Crystal record: Li9NO3 (Pm-3m)

This crystal was derived from Li9NS3 (Pm-3m) by replacing S by O.

Method
Structure relaxed by HSE06 in the program VASP. Relaxed separately: r2SCAN (VASP) and the machine-learned potential MACE-MPA-0+D3(BJ).

Computing times, on virtual CPUs of a shared Intel Xeon server
Method | k-points | One run
HSE06 (VASP) | 3×3×3 | 2.6 min on 1 CPU
r2SCAN (VASP) | 5×5×5 | 74 s on 1 CPU
HSEsol (VASP) | 3×3×3 | 67 s on 2 CPUs
HSE06+BSE (VASP) | 5×5×5 | 9.5 min on 16 CPUs
MACE-MPA-0+D3(BJ) | n/a | under 1 s on 1 CPU
One run is the wall time to compute the 13-atom cell from scratch, at fixed geometry with those k-points, plus any analysis of its bands, orbitals and charges, which differs between methods. Semilocal runs correct the energies, forces and stresses of HSE06 (VASP) for a coarse k-mesh, and a single run's time leaves them out. The time of a method with +BSE in its name includes its semilocal bands and screening, but not the run whose gap it borrows.

A machine-learned potential finds that this structure, once disturbed, distorts and gains at least 52 meV per atom. Optical values are for the mean permittivity over polarisations, from direct transitions, broadened by 0.1 eV or more, and lack excitons, local fields and phonons. They have a k-mesh of their own (12×12×12), which can leave them a few per cent off. For HSE06 they come from its own bands, often on a coarser mesh. The onset of absorption is not the band gap. In tests on known crystals, it was typically 23% too low in PBEsol and 8% too low in r2SCAN, but 9% too high with the hybrid HSE06. In tests on transparent crystals, the index at 589 nm was typically 11% too high in PBEsol and 6% too high in r2SCAN, and 3 or 4% off with the hybrid HSE06. The HSE06 k-mesh is coarse, which can put its gap about 0.05 eV off.

Properties
Band gap (eV): HSE06 gives 4.49, r2SCAN gives 3.68
Formation energy (eV/atom): HSE06 gives −1.313, r2SCAN gives −1.425, MACE-MPA-0+D3(BJ) gives −1.445
Volume per atom (Å³): HSE06 gives 8.09, r2SCAN gives 8.12, MACE-MPA-0+D3(BJ) gives 8.00
Onset of strong absorption (10 per μm), in eV: HSE06 gives 5.28, r2SCAN gives 4.57
Reflectance at 589 nm (%): HSE06 gives 7.3, r2SCAN gives 8.5
Refractive index at 589 nm: HSE06 gives 1.74, r2SCAN gives 1.82

In HSE06 the gap is direct; the valence edge is mainly N p; the conduction edge is mainly Li p. Excitons were added by the Bethe-Salpeter equation (HSE06+BSE, in VASP), on r2SCAN bands moved rigidly to the gap of HSE06. The equation's k-mesh and limited bands can put its refractive index 5% off, or 10% near the absorption edge. HSE06's gap is often 1 to 3 eV too narrow in a wide-gap crystal, and about 1 eV in a thin film, which puts the excitons too low by as much, and an index up to 15% too high. In HSE06+BSE, the mean refractive index at 589 nm is 1.98.

Stability
At 0 K, PBEsol in the program VASP finds it unstable, with imaginary vibration at the zone centre (down to 162i cm⁻¹).

Structure
The crystal is cubic (Pm-3m). Its primitive cell in extended XYZ format, in Å:
13
Lattice="4.7202 0 0 0 4.7202 0 0 0 4.7202" pbc="T T T"
Li 0 0 0
Li 1.26 1.26 1.26
Li 3.46 3.46 3.46
Li 3.46 1.26 1.26
Li 1.26 3.46 3.46
Li 3.46 3.46 1.26
Li 1.26 1.26 3.46
Li 1.26 3.46 1.26
Li 3.46 1.26 3.46
N 2.36 2.36 2.36
O 2.36 0 0
O 0 2.36 0
O 0 0 2.36